Relaxed structures: CdHfSi2O7

Biaxial strain was applied to CdHfSi2O7 in the (100) plane. Positive strain is tensile. Indices refer to the conventional cell of the ordered crystal (C2). The atoms and the rest of the lattice relaxed, so that the only stress is the imposed one.

CdHfSi2O7 (C2), -0.8% biaxial strain in the (100) plane, relaxed in PBEsol (VASP):
{"group": "C2", "cell": {"a": 6.83, "b": 8.495, "c": 4.697, "beta": 102.26}, "sites": [["Cd", "2a", 0, 0.7125, 0], ["Hf", "2a", 0, 0.3201, 0], ["O", "2b", 0, 0.9417, 0.5], ["O", "4c", 0.1185, 0.5036, 0.2813], ["O", "4c", 0.186, 0.1608, 0.2381], ["O", "4c", 0.2373, 0.3528, 0.7926], ["Si", "4c", 0.2122, 0.9956, 0.4172]]}

CdHfSi2O7 (C2), -1.6% biaxial strain in the (100) plane, relaxed in PBEsol (VASP):
{"group": "C2", "cell": {"a": 6.874, "b": 8.426, "c": 4.659, "beta": 101.88}, "sites": [["Cd", "2a", 0, 0.7153, 0], ["Hf", "2a", 0, 0.3199, 0], ["O", "2b", 0, 0.9396, 0.5], ["O", "4c", 0.1197, 0.5049, 0.2796], ["O", "4c", 0.1853, 0.161, 0.2386], ["O", "4c", 0.2358, 0.3515, 0.7902], ["Si", "4c", 0.212, 0.9952, 0.4196]]}

CdHfSi2O7 (C2), -2.4% biaxial strain in the (100) plane, relaxed in PBEsol (VASP):
{"group": "C2", "cell": {"a": 6.918, "b": 8.358, "c": 4.621, "beta": 101.49}, "sites": [["Cd", "2a", 0, 0.7182, 0], ["Hf", "2a", 0, 0.3196, 0], ["O", "2b", 0, 0.9374, 0.5], ["O", "4c", 0.1209, 0.5061, 0.2778], ["O", "4c", 0.1845, 0.1612, 0.2392], ["O", "4c", 0.2345, 0.3502, 0.788], ["Si", "4c", 0.2118, 0.9948, 0.4221]]}

CdHfSi2O7 (C2), -2.4% biaxial strain in the (100) plane, other dimensions held, relaxed in PBEsol (VASP):
{"group": "C2", "cell": {"a": 6.779, "b": 8.358, "c": 4.621, "beta": 102.36}, "sites": [["Cd", "2a", 0, 0.7172, 0], ["Hf", "2a", 0, 0.3187, 0], ["O", "2b", 0, 0.9422, 0.5], ["O", "4c", 0.1168, 0.506, 0.2761], ["O", "4c", 0.1924, 0.161, 0.2357], ["O", "4c", 0.2335, 0.3484, 0.7837], ["Si", "4c", 0.2145, 0.9955, 0.4201]]}
